Relaxed structures: PtCu5

One point defect at a time was put into PtCu5: Cu vacancy (site 2 of 3); Pt-on-Cu antisite (site 3 of 3); Pt vacancy. The perfect cell has 36 atoms. Its lattice was held, and the atoms relaxed.

PtCu5 (Cmmm), relaxed in PBEsol (VASP):
{"group": "Cmmm", "cell": {"a": 3.676, "b": 10.751, "c": 3.652}, "sites": [["Cu", "2c", 0, 0.5, 0.5], ["Cu", "4i", 0, 0.3296, 0], ["Cu", "4j", 0, 0.17, 0.5], ["Pt", "2a", 0, 0, 0]]}

A neutral Cu vacancy (site 2 of 3) in PtCu5 (Cmmm), 36-atom cell, relaxed in r2SCAN (VASP):
{"group": "Amm2", "cell": {"a": 7.349, "b": 11.075, "c": 10.792}, "sites": [["Cu", "2a", 0, 0, 0.6636], ["Cu", "2b", 0.5, 0, 0.0045], ["Cu", "2b", 0.5, 0, 0.6632], ["Cu", "4c", 0.2458, 0, 0.1605], ["Cu", "4c", 0.2479, 0, 0.8367], ["Cu", "4c", 0.25, 0, 0.5027], ["Cu", "4d", 0, 0.1669, 0.5034], ["Cu", "4d", 0, 0.1669, 0.1618], ["Cu", "4e", 0.5, 0.166, 0.5037], ["Cu", "4e", 0.5, 0.1668, 0.1623], ["Cu", "8f", 0.2491, 0.1662, 0.6637], ["Cu", "8f", 0.2491, 0.1671, 0.0038], ["Cu", "8f", 0.2492, 0.167, 0.3321], ["Pt", "2a", 0, 0, 0.3316], ["Pt", "2b", 0.5, 0, 0.3317], ["Pt", "4d", 0, 0.1638, 0.8367], ["Pt", "4e", 0.5, 0.1663, 0.8339]]}

A neutral Cu vacancy (site 2 of 3) in PtCu5 (Cmmm), 36-atom cell, relaxed in PBEsol (VASP):
{"group": "Amm2", "cell": {"a": 7.304, "b": 11.028, "c": 10.751}, "sites": [["Cu", "2a", 0, 0, 0.664], ["Cu", "2b", 0.5, 0, 0.0043], ["Cu", "2b", 0.5, 0, 0.6637], ["Cu", "4c", 0.2455, 0, 0.1601], ["Cu", "4c", 0.248, 0, 0.8367], ["Cu", "4c", 0.25, 0, 0.5025], ["Cu", "4d", 0, 0.1667, 0.5032], ["Cu", "4d", 0, 0.1668, 0.1618], ["Cu", "4e", 0.5, 0.1658, 0.5035], ["Cu", "4e", 0.5, 0.1669, 0.1624], ["Cu", "8f", 0.249, 0.1662, 0.6642], ["Cu", "8f", 0.2491, 0.1672, 0.0035], ["Cu", "8f", 0.2491, 0.1669, 0.3323], ["Pt", "2a", 0, 0, 0.3316], ["Pt", "2b", 0.5, 0, 0.3314], ["Pt", "4d", 0, 0.1638, 0.8367], ["Pt", "4e", 0.5, 0.1664, 0.8339]]}

A neutral Pt-on-Cu antisite (site 3 of 3) in PtCu5 (Cmmm), 36-atom cell, relaxed in r2SCAN (VASP):
{"group": "Amm2", "cell": {"a": 7.349, "b": 11.075, "c": 10.792}, "sites": [["Cu", "2a", 0, 0, 0.1615], ["Cu", "2a", 0, 0, 0.8336], ["Cu", "2b", 0.5, 0, 0.1594], ["Cu", "2b", 0.5, 0, 0.5034], ["Cu", "2b", 0.5, 0, 0.8366], ["Cu", "4c", 0.2491, 0, 0.0036], ["Cu", "4c", 0.2578, 0, 0.6673], ["Cu", "4d", 0, 0.1658, 0.3307], ["Cu", "4d", 0, 0.167, 0.0032], ["Cu", "4d", 0, 0.1704, 0.6661], ["Cu", "4e", 0.5, 0.167, 0.664], ["Cu", "4e", 0.5, 0.1671, 0.3317], ["Cu", "4e", 0.5, 0.168, 0.0033], ["Cu", "8f", 0.2506, 0.167, 0.1615], ["Cu", "8f", 0.2537, 0.1663, 0.5043], ["Pt", "2a", 0, 0, 0.5077], ["Pt", "4c", 0.2559, 0, 0.3285], ["Pt", "8f", 0.2502, 0.1675, 0.8344]]}

A neutral Pt-on-Cu antisite (site 3 of 3) in PtCu5 (Cmmm), 36-atom cell, relaxed in PBEsol (VASP):
{"group": "Amm2", "cell": {"a": 7.304, "b": 11.028, "c": 10.751}, "sites": [["Cu", "2a", 0, 0, 0.1617], ["Cu", "2a", 0, 0, 0.8333], ["Cu", "2b", 0.5, 0, 0.1595], ["Cu", "2b", 0.5, 0, 0.5033], ["Cu", "2b", 0.5, 0, 0.8362], ["Cu", "4c", 0.249, 0, 0.0032], ["Cu", "4c", 0.2574, 0, 0.6674], ["Cu", "4d", 0, 0.1658, 0.3311], ["Cu", "4d", 0, 0.1671, 0.0028], ["Cu", "4d", 0, 0.1702, 0.666], ["Cu", "4e", 0.5, 0.167, 0.3321], ["Cu", "4e", 0.5, 0.1671, 0.6644], ["Cu", "4e", 0.5, 0.1681, 0.0031], ["Cu", "8f", 0.2506, 0.1669, 0.1618], ["Cu", "8f", 0.2534, 0.1663, 0.5042], ["Pt", "2a", 0, 0, 0.5072], ["Pt", "4c", 0.2556, 0, 0.3288], ["Pt", "8f", 0.2502, 0.1675, 0.8343]]}

A neutral Pt vacancy in PtCu5 (Cmmm), 36-atom cell, relaxed in r2SCAN (VASP):
{"group": "Cmmm", "cell": {"a": 10.792, "b": 11.075, "c": 7.349}, "sites": [["Cu", "4g", 0.1715, 0.5, 0], ["Cu", "4h", 0.1724, 0.5, 0.5], ["Cu", "4l", 0, 0.5, 0.2493], ["Cu", "8n", 0, 0.1641, 0.2464], ["Cu", "8o", 0.1653, 0, 0.2432], ["Cu", "8p", 0.167, 0.1634, 0], ["Cu", "8q", 0.1697, 0.1667, 0.5], ["Cu", "16r", 0.1711, 0.3337, 0.2493], ["Pt", "2d", 0, 0, 0.5], ["Pt", "4i", 0, 0.3314, 0], ["Pt", "4j", 0, 0.3344, 0.5]]}

A neutral Pt vacancy in PtCu5 (Cmmm), 36-atom cell, relaxed in PBEsol (VASP):
{"group": "Cmmm", "cell": {"a": 10.751, "b": 11.028, "c": 7.304}, "sites": [["Cu", "4g", 0.1714, 0.5, 0], ["Cu", "4h", 0.1726, 0.5, 0.5], ["Cu", "4l", 0, 0.5, 0.2495], ["Cu", "8n", 0, 0.1645, 0.2464], ["Cu", "8o", 0.165, 0, 0.2431], ["Cu", "8p", 0.1669, 0.1638, 0], ["Cu", "8q", 0.1693, 0.1667, 0.5], ["Cu", "16r", 0.1709, 0.3339, 0.2493], ["Pt", "2d", 0, 0, 0.5], ["Pt", "4i", 0, 0.3318, 0], ["Pt", "4j", 0, 0.3344, 0.5]]}
